Relaxed structures: NiAgF2

Films of NiAgF2 with (11-20) faces were cut to different thicknesses. Each has the bulk's composition, and bare surfaces. Indices refer to the conventional cell of the ordered crystal (R-3m). The in-plane lattice was held at the bulk's, and all atoms relaxed.

NiAgF2 (R-3m), spin-polarized, relaxed in r2SCAN:
{"group": "R-3m", "cell": {"a": 2.95, "c": 24.66}, "sites": [["Ag", "3a", 0, 0, 0], ["F", "6c", 0, 0, 0.1245], ["Ni", "3b", 0, 0, 0.5]]}

NiAgF2 (R-3m), spin-polarized, relaxed in PBEsol:
{"group": "R-3m", "cell": {"a": 2.912, "c": 24.693}, "sites": [["Ag", "3a", 0, 0, 0], ["F", "6c", 0, 0, 0.1233], ["Ni", "3b", 0, 0, 0.5]]}

The (11-20) surface of NiAgF2 (R-3m), 4.4 Å film, spin-polarized, relaxed in r2SCAN:
12
Lattice="8.3962 -0.031 0 -1.0181 5.0072 0 0 0 15.9149" pbc="T T F"
F 4.852 1.74 6.487
F 2.526 3.236 6.487
Ni 4.198 -0.015 6.558
Ag -0.509 2.504 6.675
Ag 0 0 7.957
F 2.875 0.647 7.957
Ni 3.689 2.488 7.957
F 4.503 4.329 7.957
Ag -0.509 2.504 9.24
Ni 4.198 -0.015 9.357
F 4.852 1.74 9.428
F 2.526 3.236 9.428

The (11-20) surface of NiAgF2 (R-3m), 4.4 Å film, spin-polarized, relaxed in PBEsol:
12
Lattice="8.3934 -0.009 0 -1.0049 4.9423 0 0 0 15.9149" pbc="T T F"
F 4.863 1.731 6.496
F 2.526 3.202 6.496
Ni 4.197 -0.005 6.586
Ag -0.502 2.471 6.682
Ag 0 0 7.957
F 2.829 0.658 7.957
Ni 3.694 2.467 7.957
F 4.56 4.275 7.957
Ag -0.502 2.471 9.233
Ni 4.197 -0.005 9.329
F 4.863 1.731 9.419
F 2.526 3.202 9.419

The (11-20) surface of NiAgF2 (R-3m), 5.8 Å film, spin-polarized, relaxed in r2SCAN:
16
Lattice="8.3962 -0.031 0 -1.0181 5.0072 0 0 0 17.3723" pbc="T T F"
F 4.83 1.74 6.398
F 2.548 3.236 6.398
Ni 4.198 -0.015 6.502
Ag -0.509 2.504 6.742
Ni 3.689 2.488 7.84
Ag 0 0 7.967
F 3.003 0.614 7.979
F 4.375 4.363 7.979
F 4.884 1.859 9.394
Ag -0.509 2.504 9.405
F 2.494 3.117 9.394
Ni 4.198 -0.015 9.533
Ag 0 0 10.631
Ni 3.689 2.488 10.87
F 3.057 0.732 10.974
F 4.321 4.244 10.974

The (11-20) surface of NiAgF2 (R-3m), 5.8 Å film, spin-polarized, relaxed in PBEsol:
16
Lattice="8.3934 -0.009 0 -1.0049 4.9423 0 0 0 17.3723" pbc="T T F"
F 4.847 1.736 6.411
F 2.542 3.197 6.411
Ni 4.197 -0.005 6.497
Ag -0.502 2.471 6.757
Ni 3.694 2.467 7.85
Ag 0 0 7.976
F 2.983 0.614 7.985
F 4.405 4.319 7.985
F 4.908 1.848 9.387
Ag -0.502 2.471 9.397
F 2.481 3.085 9.387
Ni 4.197 -0.005 9.522
Ag 0 0 10.615
Ni 3.694 2.467 10.876
F 3.044 0.726 10.962
F 4.344 4.207 10.962

The (11-20) surface of NiAgF2 (R-3m), 7.3 Å film, spin-polarized, relaxed in r2SCAN:
20
Lattice="8.3962 -0.031 0 -1.0181 5.0072 0 0 0 18.8298" pbc="T T F"
Ni 4.198 -0.015 6.437
F 4.825 1.744 6.368
F 2.553 3.232 6.368
Ag -0.509 2.504 6.801
Ni 3.689 2.488 7.824
F 2.986 0.61 7.921
F 4.392 4.367 7.921
Ag 0 0 8.025
Ni 4.198 -0.015 9.415
F 4.817 1.861 9.415
Ag -0.509 2.504 9.415
F 2.561 3.116 9.415
Ag 0 0 10.805
F 2.986 0.61 10.908
F 4.392 4.367 10.908
Ni 3.689 2.488 11.006
Ag -0.509 2.504 12.029
Ni 4.198 -0.015 12.392
F 4.825 1.744 12.461
F 2.553 3.232 12.461

The (11-20) surface of NiAgF2 (R-3m), 7.3 Å film, spin-polarized, relaxed in PBEsol:
20
Lattice="8.3934 -0.009 0 -1.0049 4.9423 0 0 0 18.8298" pbc="T T F"
Ni 4.197 -0.005 6.439
F 4.837 1.738 6.378
F 2.551 3.195 6.378
Ag -0.502 2.471 6.814
Ni 3.694 2.467 7.831
F 2.967 0.609 7.936
F 4.421 4.324 7.936
Ag 0 0 8.045
Ni 4.197 -0.005 9.415
F 4.836 1.858 9.415
Ag -0.502 2.471 9.415
F 2.553 3.075 9.415
Ag 0 0 10.784
F 2.967 0.609 10.894
F 4.421 4.324 10.894
Ni 3.694 2.467 10.999
Ag -0.502 2.471 12.016
Ni 4.197 -0.005 12.391
F 4.837 1.738 12.451
F 2.551 3.195 12.451

The (11-20) surface of NiAgF2 (R-3m), 8.7 Å film, spin-polarized, relaxed in r2SCAN:
24
Lattice="8.3962 -0.031 0 -1.0181 5.0072 0 0 0 20.2872" pbc="T T F"
F 4.847 1.746 6.332
F 2.531 3.231 6.332
Ni 4.198 -0.015 6.389
Ag -0.509 2.504 6.954
Ni 3.689 2.488 7.767
F 2.991 0.616 7.899
F 4.387 4.36 7.899
Ag 0 0 8.05
Ni 4.198 -0.015 9.391
F 4.834 1.867 9.36
F 2.544 3.109 9.36
Ag -0.509 2.504 9.555
Ag 0 0 10.732
F 3.053 0.605 10.927
Ni 3.689 2.488 10.896
F 4.325 4.371 10.927
Ag -0.509 2.504 12.237
F 4.896 1.856 12.388
F 2.482 3.12 12.388
Ni 4.198 -0.015 12.52
Ag 0 0 13.333
Ni 3.689 2.488 13.898
F 3.04 0.727 13.955
F 4.338 4.249 13.955

The (11-20) surface of NiAgF2 (R-3m), 8.7 Å film, spin-polarized, relaxed in PBEsol:
24
Lattice="8.3934 -0.009 0 -1.0049 4.9423 0 0 0 20.2872" pbc="T T F"
F 4.85 1.737 6.334
F 2.538 3.196 6.334
Ni 4.197 -0.005 6.39
Ag -0.502 2.471 6.975
Ni 3.694 2.467 7.774
F 2.978 0.611 7.907
F 4.41 4.322 7.907
Ag 0 0 8.078
Ni 4.197 -0.005 9.39
F 4.848 1.865 9.364
F 2.541 3.069 9.364
Ag -0.502 2.471 9.554
Ag 0 0 10.733
F 3.043 0.598 10.923
Ni 3.694 2.467 10.897
F 4.346 4.336 10.923
Ag -0.502 2.471 12.209
F 4.913 1.851 12.38
F 2.476 3.083 12.38
Ni 4.197 -0.005 12.513
Ag 0 0 13.313
Ni 3.694 2.467 13.897
F 3.041 0.725 13.953
F 4.348 4.208 13.953
